Relaxed structures: NiCo3Ge3Si

Biaxial strain was applied to NiCo3Ge3Si in the (10-10) plane. Positive strain is tensile. Indices refer to the conventional cell of the ordered crystal (R3). The atoms and the rest of the lattice relaxed, so that the only stress is the imposed one.

NiCo3Ge3Si (R3), relaxed in r2SCAN:
{"group": "R3", "cell": {"a": 6.439, "c": 7.857}, "sites": [["Co", "9b", 0.093, 0.6897, 0.0447], ["Ge", "9b", 0.0427, 0.2739, 0.6126], ["Ni", "3a", 0, 0, 0.8652], ["Si", "3a", 0, 0, 0.163]]}

NiCo3Ge3Si (R3), relaxed in r2SCAN+rVV10:
{"group": "R3", "cell": {"a": 6.419, "c": 7.834}, "sites": [["Co", "9b", 0.0934, 0.6907, 0.0451], ["Ge", "9b", 0.0424, 0.2738, 0.6127], ["Ni", "3a", 0, 0, 0.864], ["Si", "3a", 0, 0, 0.1627]]}

NiCo3Ge3Si (R3), relaxed in HSE06:
{"group": "R3", "cell": {"a": 6.422, "c": 7.804}, "sites": [["Co", "9b", 0.0916, 0.686, 0.0427], ["Ge", "9b", 0.044, 0.2736, 0.6124], ["Ni", "3a", 0, 0, 0.8698], ["Si", "3a", 0, 0, 0.1649]]}

NiCo3Ge3Si (R3), relaxed in HSE12s:
{"group": "R3", "cell": {"a": 6.41, "c": 7.746}, "sites": [["Co", "9b", 0.0906, 0.6839, 0.041], ["Ge", "9b", 0.0451, 0.2737, 0.6128], ["Ni", "3a", 0, 0, 0.8728], ["Si", "3a", 0, 0, 0.1657]]}

NiCo3Ge3Si (R3), -0.8% biaxial strain in the (10-10) plane, relaxed in r2SCAN:
8
Lattice="0.0004 -2.6002 3.743 -3.1939 -2.5974 -1.8698 3.1935 -2.5974 -1.8692" pbc="T T T"
Ge 0.604 -4.773 -1.536
Co -0.922 -2.944 -1.346
Co 1.609 -2.948 -0.133
Ni 0.005 -6.737 0.007
Si 0.001 -1.27 0.003
Ge -1.614 -4.779 0.239
Ge 1.01 -4.778 1.298
Co -0.693 -2.95 1.484

NiCo3Ge3Si (R3), -0.8% biaxial strain in the (10-10) plane, relaxed in PBEsol:
8
Lattice="0.0003 -2.5963 3.7363 -3.1875 -2.5939 -1.8668 3.1871 -2.5939 -1.8662" pbc="T T T"
Ge 0.603 -4.766 -1.531
Co -0.927 -2.944 -1.343
Co 1.607 -2.948 -0.14
Ni 0.006 -6.718 0.007
Si 0.001 -1.268 0.002
Ge -1.608 -4.772 0.236
Ge 1.006 -4.77 1.295
Co -0.686 -2.95 1.487

NiCo3Ge3Si (R3), -0.8% biaxial strain in the (10-10) plane, relaxed in HSE06:
8
Lattice="0.0004 -2.5836 3.7325 -3.1859 -2.5795 -1.8637 3.1855 -2.5795 -1.863" pbc="T T T"
Ge 0.594 -4.74 -1.528
Co -0.902 -2.911 -1.349
Co 1.602 -2.915 -0.111
Ni 0.003 -6.723 0.01
Si 0.002 -1.274 0.003
Ge -1.606 -4.745 0.246
Ge 1.01 -4.746 1.285
Co -0.704 -2.916 1.467

NiCo3Ge3Si (R3), -0.8% biaxial strain in the (10-10) plane, relaxed in HSE12s:
8
Lattice="0.0004 -2.5646 3.7235 -3.1794 -2.5599 -1.8588 3.179 -2.5599 -1.8581" pbc="T T T"
Ge 0.587 -4.708 -1.525
Co -0.891 -2.877 -1.352
Co 1.6 -2.881 -0.101
Ni 0.002 -6.692 0.012
Si 0.002 -1.271 0.003
Ge -1.601 -4.713 0.252
Ge 1.011 -4.714 1.278
Co -0.711 -2.882 1.46

NiCo3Ge3Si (R3), -1.6% biaxial strain in the (10-10) plane, relaxed in r2SCAN:
8
Lattice="0.0012 -2.581 3.7702 -3.1686 -2.5755 -1.8823 3.1673 -2.5755 -1.8802" pbc="T T T"
Ge 0.601 -4.733 -1.546
Co -0.921 -2.918 -1.354
Co 1.595 -2.925 -0.137
Ni 0.01 -6.677 0.014
Si 0.001 -1.26 0.006
Ge -1.601 -4.744 0.239
Ge 1.002 -4.742 1.307
Co -0.686 -2.93 1.501

NiCo3Ge3Si (R3), -1.6% biaxial strain in the (10-10) plane, relaxed in PBEsol:
8
Lattice="0.0013 -2.5769 3.7642 -3.1623 -2.5722 -1.8799 3.1609 -2.5722 -1.8776" pbc="T T T"
Ge 0.6 -4.727 -1.541
Co -0.926 -2.918 -1.351
Co 1.593 -2.925 -0.143
Ni 0.011 -6.66 0.014
Si 0.001 -1.258 0.005
Ge -1.595 -4.736 0.236
Ge 0.997 -4.733 1.304
Co -0.681 -2.929 1.504

NiCo3Ge3Si (R3), -1.6% biaxial strain in the (10-10) plane, relaxed in HSE06:
8
Lattice="0.0014 -2.5655 3.7583 -3.1608 -2.5573 -1.8747 3.1593 -2.5573 -1.8722" pbc="T T T"
Ge 0.591 -4.7 -1.535
Co -0.903 -2.886 -1.355
Co 1.59 -2.894 -0.116
Ni 0.006 -6.659 0.02
Si 0.004 -1.263 0.006
Ge -1.595 -4.71 0.248
Ge 1.001 -4.711 1.294
Co -0.694 -2.897 1.484

NiCo3Ge3Si (R3), -1.6% biaxial strain in the (10-10) plane, relaxed in HSE12s:
8
Lattice="0.0015 -2.547 3.7487 -3.1543 -2.5377 -1.8691 3.1528 -2.5377 -1.8666" pbc="T T T"
Ge 0.585 -4.669 -1.531
Co -0.893 -2.854 -1.356
Co 1.587 -2.862 -0.107
Ni 0.004 -6.625 0.023
Si 0.004 -1.258 0.006
Ge -1.59 -4.678 0.253
Ge 1.002 -4.68 1.287
Co -0.699 -2.863 1.477

NiCo3Ge3Si (R3), -2.4% biaxial strain in the (10-10) plane, relaxed in r2SCAN:
8
Lattice="0.0027 -2.562 3.7995 -3.1436 -2.5536 -1.8963 3.1408 -2.5535 -1.8915" pbc="T T T"
Ge 0.598 -4.694 -1.556
Co -0.92 -2.892 -1.363
Co 1.582 -2.903 -0.141
Ni 0.014 -6.617 0.022
Si 0 -1.25 0.009
Ge -1.588 -4.707 0.239
Ge 0.994 -4.705 1.317
Co -0.68 -2.909 1.52

NiCo3Ge3Si (R3), -2.4% biaxial strain in the (10-10) plane, relaxed in PBEsol:
8
Lattice="0.0031 -2.5576 3.7943 -3.1374 -2.5504 -1.8947 3.1343 -2.5504 -1.8894" pbc="T T T"
Ge 0.596 -4.688 -1.552
Co -0.924 -2.891 -1.361
Co 1.579 -2.902 -0.147
Ni 0.016 -6.602 0.021
Si 0 -1.248 0.008
Ge -1.582 -4.699 0.236
Ge 0.99 -4.696 1.314
Co -0.675 -2.908 1.523

NiCo3Ge3Si (R3), -2.4% biaxial strain in the (10-10) plane, relaxed in r2SCAN+rVV10:
8
Lattice="0.0027 -2.5534 3.7876 -3.1339 -2.5465 -1.8913 3.1311 -2.5464 -1.8866" pbc="T T T"
Ge 0.596 -4.682 -1.552
Co -0.92 -2.887 -1.359
Co 1.577 -2.896 -0.145
Ni 0.015 -6.591 0.02
Si -0.001 -1.244 0.008
Ge -1.582 -4.693 0.236
Ge 0.99 -4.691 1.313
Co -0.675 -2.902 1.518

NiCo3Ge3Si (R3), -2.4% biaxial strain in the (10-10) plane, relaxed in HSE06:
8
Lattice="0.0032 -2.5474 3.786 -3.136 -2.5351 -1.8873 3.1327 -2.5351 -1.8817" pbc="T T T"
Ge 0.588 -4.661 -1.543
Co -0.903 -2.861 -1.362
Co 1.576 -2.874 -0.12
Ni 0.009 -6.596 0.03
Si 0.004 -1.252 0.009
Ge -1.583 -4.674 0.249
Ge 0.993 -4.675 1.304
Co -0.685 -2.877 1.502

NiCo3Ge3Si (R3), -2.4% biaxial strain in the (10-10) plane, relaxed in HSE12s:
8
Lattice="0.0035 -2.5293 3.7762 -3.1297 -2.5156 -1.8816 3.1261 -2.5155 -1.8756" pbc="T T T"
Ge 0.583 -4.63 -1.538
Co -0.894 -2.83 -1.363
Co 1.574 -2.843 -0.113
Ni 0.006 -6.56 0.034
Si 0.005 -1.246 0.009
Ge -1.579 -4.642 0.254
Ge 0.993 -4.645 1.296
Co -0.687 -2.844 1.496

NiCo3Ge3Si (R3), -2.4% biaxial strain in the (10-10) plane, other dimensions held, relaxed in r2SCAN:
8
Lattice="0 -2.5564 3.7175 -3.1422 -2.5564 -1.8588 3.1422 -2.5564 -1.8588" pbc="T T T"
Ge 0.598 -4.7 -1.527
Co -0.923 -2.904 -1.333
Co 1.583 -2.908 -0.15
Ni 0.009 -6.604 0.006
Si -0.001 -1.242 0.002
Ge -1.587 -4.705 0.228
Ge 0.991 -4.703 1.289
Co -0.671 -2.91 1.486

NiCo3Ge3Si (R3), -2.4% biaxial strain in the (10-10) plane, other dimensions held, relaxed in PBEsol:
8
Lattice="0 -2.5528 3.71 -3.1359 -2.5528 -1.855 3.1359 -2.5528 -1.855" pbc="T T T"
Ge 0.597 -4.693 -1.521
Co -0.926 -2.902 -1.33
Co 1.581 -2.907 -0.154
Ni 0.01 -6.59 0.006
Si -0.001 -1.241 0.002
Ge -1.581 -4.698 0.226
Ge 0.987 -4.695 1.286
Co -0.667 -2.909 1.486

NiCo3Ge3Si (R3), -2.4% biaxial strain in the (10-10) plane, other dimensions held, relaxed in HSE06:
8
Lattice="0 -2.5392 3.7082 -3.1343 -2.5392 -1.8541 3.1343 -2.5392 -1.8541" pbc="T T T"
Ge 0.59 -4.668 -1.521
Co -0.909 -2.875 -1.333
Co 1.577 -2.879 -0.137
Ni 0.006 -6.58 0.008
Si 0.002 -1.244 0.001
Ge -1.58 -4.673 0.234
Ge 0.99 -4.672 1.277
Co -0.676 -2.88 1.472

NiCo3Ge3Si (R3), -2.4% biaxial strain in the (10-10) plane, other dimensions held, relaxed in HSE12s:
8
Lattice="0 -2.5202 3.7006 -3.1279 -2.5202 -1.8503 3.1279 -2.5202 -1.8503" pbc="T T T"
Ge 0.584 -4.636 -1.518
Co -0.901 -2.845 -1.334
Co 1.574 -2.849 -0.131
Ni 0.005 -6.544 0.009
Si 0.002 -1.239 0.001
Ge -1.576 -4.64 0.238
Ge 0.99 -4.64 1.27
Co -0.679 -2.848 1.465
